Relaxed structures: Mo3Co

In Mo3Co, one Co atom in 8 was replaced by Mn, Ru or Pd. All runs used one cell of 32 atoms, in which the atoms and the lattice relaxed.

Mn substituting for Co in Mo3Co (Pm-3n), 1 in 8, spin-polarized, relaxed in PBEsol:
{"group": "Im-3", "cell": {"a": 9.668}, "sites": [["Co", "6b", 0, 0, 0.5], ["Co", "8c", 0.25, 0.25, 0.25], ["Mn", "2a", 0, 0, 0], ["Mo", "24g", 0, 0.1248, 0.2506], ["Mo", "24g", 0, 0.3749, 0.2494]]}

Mn substituting for Co in Mo3Co (Pm-3n), 1 in 8, spin-polarized, relaxed in r2SCAN (doubtful):
{"group": "Im-3", "cell": {"a": 9.763}, "sites": [["Co", "6b", 0, 0, 0.5], ["Co", "8c", 0.25, 0.25, 0.25], ["Mn", "2a", 0, 0, 0], ["Mo", "24g", 0, 0.1251, 0.2516], ["Mo", "24g", 0, 0.3749, 0.2498]]}

Ru substituting for Co in Mo3Co (Pm-3n), 1 in 8, spin-polarized, relaxed in PBEsol:
{"group": "Im-3", "cell": {"a": 9.688}, "sites": [["Co", "6b", 0, 0, 0.5], ["Co", "8c", 0.25, 0.25, 0.25], ["Mo", "24g", 0, 0.1255, 0.2535], ["Mo", "24g", 0, 0.375, 0.2489], ["Ru", "2a", 0, 0, 0]]}

Ru substituting for Co in Mo3Co (Pm-3n), 1 in 8, spin-polarized, relaxed in r2SCAN (doubtful):
{"group": "Im-3", "cell": {"a": 9.772}, "sites": [["Co", "6b", 0, 0, 0.5], ["Co", "8c", 0.25, 0.25, 0.25], ["Mo", "24g", 0, 0.1252, 0.2532], ["Mo", "24g", 0, 0.375, 0.2491], ["Ru", "2a", 0, 0, 0]]}

Pd substituting for Co in Mo3Co (Pm-3n), 1 in 8, spin-polarized, relaxed in PBEsol:
{"group": "Im-3", "cell": {"a": 9.691}, "sites": [["Co", "6b", 0, 0, 0.5], ["Co", "8c", 0.25, 0.25, 0.25], ["Mo", "24g", 0, 0.1262, 0.2551], ["Mo", "24g", 0, 0.375, 0.2497], ["Pd", "2a", 0, 0, 0]]}

Pd substituting for Co in Mo3Co (Pm-3n), 1 in 8, spin-polarized, relaxed in r2SCAN (doubtful):
{"group": "Im-3", "cell": {"a": 9.777}, "sites": [["Co", "6b", 0, 0, 0.5], ["Co", "8c", 0.25, 0.25, 0.25], ["Mo", "24g", 0, 0.126, 0.2545], ["Mo", "24g", 0, 0.375, 0.2505], ["Pd", "2a", 0, 0, 0]]}
